Relaxed structures: ZrC

The crystal structure of ZrC was changed from rocksalt to zinc blende, P63/mmc or NiAs type. The composition was held, and the atoms and the lattice relaxed within each structure's symmetry.

ZrC (F-43m), relaxed in PBE (Quantum ESPRESSO):
{"group": "F-43m", "cell": {"a": 5.091}, "sites": [["C", "4d", 0.25, 0.25, 0.75], ["Zr", "4a", 0, 0, 0]]}

ZrC (P63/mmc), started as P63/mmc, relaxed in PBE (Quantum ESPRESSO):
{"group": "P6_3/mmc", "cell": {"a": 3.378, "c": 5.278}, "sites": [["C", "2a", 0, 0, 0], ["Zr", "2c", "1/3", "2/3", 0.25]]}

ZrC (P63/mmc), started as NiAs type, unstable to distortion according to a learned potential, relaxed in PBE (Quantum ESPRESSO):
{"group": "P6_3/mmc", "cell": {"a": 3.302, "c": 5.846}, "sites": [["C", "2c", "1/3", "2/3", 0.25], ["Zr", "2a", 0, 0, 0]]}
